Relaxed structures: MnIrPtGa

In MnIrPtGa, one Ir atom in 8 was replaced by Co or Au. All runs used one cell of 32 atoms, in which the atoms and the lattice relaxed.

MnIrPtGa (I-4m2), spin-polarized, relaxed in PBEsol:
{"group": "I-4m2", "cell": {"a": 3.97, "c": 7.036}, "sites": [["Ga", "2b", 0, 0, 0.5], ["Ir", "2c", 0, 0.5, 0.25], ["Mn", "2a", 0, 0, 0], ["Pt", "2d", 0, 0.5, 0.75]]}

Co substituting for Ir in MnIrPtGa (I-4m2), 1 in 8, spin-polarized, relaxed in PBEsol:
{"group": "I-4m2", "cell": {"a": 7.912, "c": 14.045}, "sites": [["Co", "2d", 0, 0.5, 0.75], ["Ga", "8i", 0, 0.2495, 0.375], ["Ga", "8i", 0, 0.2542, 0.8731], ["Ir", "2c", 0, 0.5, 0.25], ["Ir", "4e", 0, 0, 0.2505], ["Ir", "8g", 0.2496, 0.2496, 0], ["Mn", "8i", 0, 0.2492, 0.1252], ["Mn", "8i", 0, 0.2528, 0.6258], ["Pt", "2a", 0, 0, 0], ["Pt", "2b", 0, 0, 0.5], ["Pt", "4f", 0, 0.5, 0.5001], ["Pt", "8h", 0.2469, 0.2531, 0.75]]}

Au substituting for Ir in MnIrPtGa (I-4m2), 1 in 8, spin-polarized, relaxed in PBEsol:
{"group": "I-4m2", "cell": {"a": 7.953, "c": 14.17}, "sites": [["Au", "2d", 0, 0.5, 0.75], ["Ga", "8i", 0, 0.2437, 0.8774], ["Ga", "8i", 0, 0.2511, 0.3754], ["Ir", "2c", 0, 0.5, 0.25], ["Ir", "4e", 0, 0, 0.248], ["Ir", "8g", 0.2499, 0.2499, 0.5], ["Mn", "8i", 0, 0.2431, 0.6241], ["Mn", "8i", 0, 0.2529, 0.1244], ["Pt", "2a", 0, 0, 0], ["Pt", "2b", 0, 0, 0.5], ["Pt", "4f", 0, 0.5, 0.5038], ["Pt", "8h", 0.2493, 0.2507, 0.25]]}

Au substituting for Ir in MnIrPtGa (I-4m2), 1 in 8, spin-polarized, relaxed in r2SCAN:
32
Lattice="0 8.0857 0 8.0857 0 0 4.0429 -4.0428 -7.047" pbc="T T T"
Pt 4.043 -2.021 -5.285
Pt 8.086 -2.021 -5.285
Ir 6.064 0 -5.285
Ir 10.107 0 -5.313
Pt 4.043 2.021 -5.285
Pt 8.086 2.021 -5.285
Ir 6.064 4.043 -5.258
Au 10.107 4.043 -5.285
Mn 2.021 -1.973 -3.509
Mn 6.064 -1.997 -3.518
Ga 4.047 0 -3.52
Ga 8.081 0 -3.52
Mn 2.021 1.973 -3.509
Mn 6.064 1.997 -3.518
Ga 4.105 4.043 -3.471
Ga 8.023 4.043 -3.471
Pt 2.021 0 -1.761
Ir 4.041 2.019 -1.762
Ir 8.088 2.019 -1.762
Pt 2.021 4.043 -1.813
Pt 6.064 4.043 -1.761
Ir 4.041 6.066 -1.762
Ir 8.088 6.066 -1.762
Pt 6.064 0 -1.711
Ga 6.064 2.083 -0.053
Ga 6.064 6.002 -0.053
Mn 0.048 0 -0.014
Mn 3.994 0 -0.014
Ga 2.021 2.026 -0.003
Mn 0.025 4.043 -0.005
Mn 4.018 4.043 -0.005
Ga 2.021 6.059 -0.003
